HfZrAs3Se (P4mm)

The starting structure is that of Zr2As3S (P4mm), with half of the Zr replaced by Hf and S replaced by Se in one ordered arrangement.

Method
LDA: plane-wave DFT, gave the structure
PET-OMat-S: machine-learned potential, relaxed for itself

Computing times, on virtual CPUs of a shared Intel Xeon (Granite Rapids) server
Method | k-points | One run
LDA | 10×10×5 | 1.9 min on 1 CPU
r2SCAN | 10×10×5 | 2.8 min on 1 CPU
PET-OMat-S | n/a | under 1 s on 1 CPU
One run is the wall time to compute the 6-atom cell from scratch, at fixed geometry with those k-points, plus any analysis of its bands, orbitals and charges, which differs between methods.

The density of states is a broadened average over interpolated bands, and can be 20% or more from the value at the Fermi level itself. The k-mesh alone can make changes of about 3% in the density of states, so its trend here is hardly resolved.

Structure
The crystal is tetragonal, P4mm (No. 99), with a = 3.732 Å, c = 7.907 Å. Its sites are As 2c (0, 1/2, 0.998), 1b (1/2, 1/2, 0.381); Se 1a (0, 0, 0.621); Zr 1a (0, 0, 0.266); Hf 1b (1/2, 1/2, 0.736).

Properties
Formation energy (eV/atom): LDA gives −0.990, PET-OMat-S gives −0.887
Volume per atom (Å³): LDA gives 18.35, PET-OMat-S gives 19.50
Bulk modulus (GPa): LDA gives 128, PET-OMat-S gives 110
Density of states at E_F (states/eV per atom): LDA gives 0.19
Shear modulus (GPa): LDA gives 69, PET-OMat-S gives 58
Highest phonon at Γ (cm⁻¹): LDA gives 242, PET-OMat-S gives 221

It has no band gap in LDA, and the states at the Fermi level are mainly As p, Hf d and Zr d.

Stability
At 0 K, LDA finds no imaginary vibration at the zone centre.